Relaxed structures: InTe

The amount of Br in InTe was varied, by putting it in place of one Te atom in cells of 32 and 8 atoms. In each cell the atoms and the lattice relaxed.

InTe (I4/mcm), relaxed in PBE (VASP):
{"group": "I4/mcm", "cell": {"a": 8.629, "c": 7.231}, "sites": [["In", "4a", 0, 0, 0.25], ["In", "4b", 0, 0.5, 0.25], ["Te", "8h", 0.1817, 0.3183, 0.5]]}

Br substituting for Te in InTe (I4/mcm), 6.25% Br, relaxed in PBE (VASP):
{"group": "Imm2", "cell": {"a": 12.213, "b": 14.55, "c": 12.185}, "sites": [["Br", "2b", 0, 0.5, 0.3485], ["In", "4d", 0, 0.1246, 0.4953], ["In", "4d", 0, 0.1248, 0.9998], ["In", "4d", 0, 0.3687, 0.5197], ["In", "4d", 0, 0.3751, 0], ["In", "8e", 0.2377, 0.128, 0.7415], ["In", "8e", 0.2428, 0.1241, 0.2478], ["Te", "2a", 0, 0, 0.3128], ["Te", "2a", 0, 0, 0.6795], ["Te", "2b", 0, 0.5, 0.691], ["Te", "4c", 0.182, 0, 0.9985], ["Te", "4c", 0.1827, 0.5, 0.9996], ["Te", "4d", 0, 0.2493, 0.1821], ["Te", "4d", 0, 0.2496, 0.8164], ["Te", "8e", 0.1833, 0.2494, 0.4971]]}

Br substituting for Te in InTe (I4/mcm), 25% Br, relaxed in PBE (VASP):
8
Lattice="-4.2886 4.2886 3.7251 4.2886 -4.2886 3.7251 4.2121 4.2121 -3.7251" pbc="T T T"
Te 2.638 1.583 0
Br 1.431 5.72 0
In 4.186 -0.103 1.802
In 0.126 0.126 1.863
In -0.103 4.186 1.923
Te 2.65 -1.639 3.725
Te 1.583 2.638 3.725
In 0.126 0.126 5.588
